CaMg3Si2 (Pn-3m)

CaMg3Si2 was derived from Mg2Si (Fm-3m) by replacing 25% of the Mg by Ca in an ordered pattern.

Structure relaxed by r2SCAN in the program VASP. Relaxed separately: the hybrid HSE06 (VASP).

Computing times, on virtual CPUs of a shared Intel Xeon server
Method | k-points | One run
r2SCAN (VASP) | 4×4×4 | 2 min on 1 CPU
mBJ (VASP) | 4×4×4 | 1.9 min on 1 CPU
r2SCANh (VASP) | 3×3×3 | 4.6 min on 1 CPU
HSE06 (VASP) | 3×3×3 | 84 s on 6 CPUs
One run is the wall time to compute the 12-atom cell from scratch, at fixed geometry with those k-points, plus any analysis of its bands, orbitals and charges, which differs between methods. Semilocal runs correct the energies, forces and stresses of HSE06 (VASP) for a coarse k-mesh, and a single run's time leaves them out.

For the thermal conductivity, force constants were fitted to randomly displaced supercells, with k-meshes of their own, for the phonons' Boltzmann equation with three-phonon, four-phonon and isotope scattering. The crystal is perfect, ordered and at its 0 K volume, and conduction and scattering by electrons are left out. With r2SCAN or PBEsol, half of about 90 measured crystals came within a fifth and nine in ten within a factor of 2, not counting the softest and most anharmonic, for which no value is given. Heat that tunnels between modes is added, by Wigner's formula. Where no program gave Born charges under r2SCAN, PBEsol's were used, which in eleven tests changed a value by up to 4%. A random alloy can conduct several times less than an ordered one, and tens of times less if its masses differ widely. A learned potential lacks long-range dipole forces, and is typically 10 to 25% from DFT. The HSE06 k-mesh is coarse, which can put its gap about 0.05 eV off.

The crystal is cubic (Pn-3m). Its primitive cell in fractional coordinates:
a, b, c = 6.584, 6.584, 6.584 Å; α, β, γ = 90°, 90°, 90°
Mg 0.75 0.25 0.75
Mg 0.75 0.75 0.25
Mg 0.25 0.25 0.25
Mg 0.25 0.75 0.25
Mg 0.25 0.25 0.75
Mg 0.75 0.75 0.75
Ca 0.25 0.75 0.75
Ca 0.75 0.25 0.25
Si 0 0 0
Si 0 0.5 0.5
Si 0.5 0 0.5
Si 0.5 0.5 0

At 0 K, r2SCAN finds no imaginary vibration at the zone centre. Its r2SCAN energy of mixing from Mg2Si and Ca2Si in the Fm-3m structure is +78 meV/atom.

Property | r2SCAN | HSE06
Band gap (eV) | 0.52 | 0.65
Formation energy (eV/atom) | −0.210 | −0.188
Volume per atom (Å³) | 23.79 | 23.78
Mean lattice thermal conductivity at 300 K (W/(m K)) | 2.90 | n/a

In r2SCAN the gap is direct in this ordered cell; the valence edge is mainly Si p and Ca d; the conduction edge is mainly Mg s and Ca d. PBEsol in the program VASP disagrees on the band gap, giving 0.22 eV.